Crystal record: Sr2Pd4CuGa3 (P-4m2)

The starting structure is a calculated one from the Alexandria database (agm004528714).

How was it computed?
VASP relaxed the cell in r2SCAN, with PBE PAW potentials (Cu, Ga_d, Sr_sv, Pd), a 500 eV cutoff, Gaussian smearing of 0.1 eV. That geometry also served for the hybrid HSE06 (VASP). A copy was also relaxed with PBEsol (VASP) and the machine-learned potential SevenNet-0.

Computing times, on virtual CPUs of a shared Intel Xeon server
Method | k-points | One run
r2SCAN (VASP) | 8×8×3 | not given
r2SCAN (GPAW) | 8×8×3 | 3.2 min on 8 CPUs
PBEsol (VASP) | 8×8×3 | not given
LAK (VASP) | 8×8×3 | not given
MS-B86bl (VASP) | 8×8×3 | not given
HSE06 (VASP) | 8×8×4 | not given
SevenNet-0 | n/a | under 1 s on 1 CPU
One run is the wall time to compute the 10-atom cell from scratch, at fixed geometry with those k-points, plus any analysis of its bands, orbitals and charges, which differs between methods. HSE06 (VASP) takes its exact exchange from every second k-point along each axis.

HSE06 tends to make a metal's bands too wide and its moments too large, so a GGA is often nearer to measurement. The density of states is a broadened average over interpolated bands, and can be 20% or more from the value at the Fermi level itself.

Where are the atoms?
The crystal is tetragonal (P-4m2). Its primitive cell in extended XYZ format, in Å:
10
Lattice="4.3463 0 0 0 4.3463 0 0 0 10.3535" pbc="T T T"
Cu 2.173 2.173 5.177
Ga 0 0 5.177
Ga 0 2.173 9.055
Ga 2.173 0 1.298
Sr 0 2.173 2.639
Sr 2.173 0 7.714
Pd 0 0 0
Pd 2.173 2.173 0
Pd 0 2.173 6.53
Pd 2.173 0 3.823

What is known of its stability?
At 0 K, PBEsol finds no imaginary vibration at the zone centre, though SevenNet-0 finds a vibration that is very soft or unstable.

What does the calculation predict?
Formation energy (eV/atom): r2SCAN gives −0.665, PBEsol gives −0.619, SevenNet-0 gives −0.625
Bulk modulus (GPa): PBEsol gives 88
Density of states within 0.4 eV of E_F (states/eV per atom): r2SCAN gives 0.45, PBEsol gives 0.48, HSE06 gives 0.38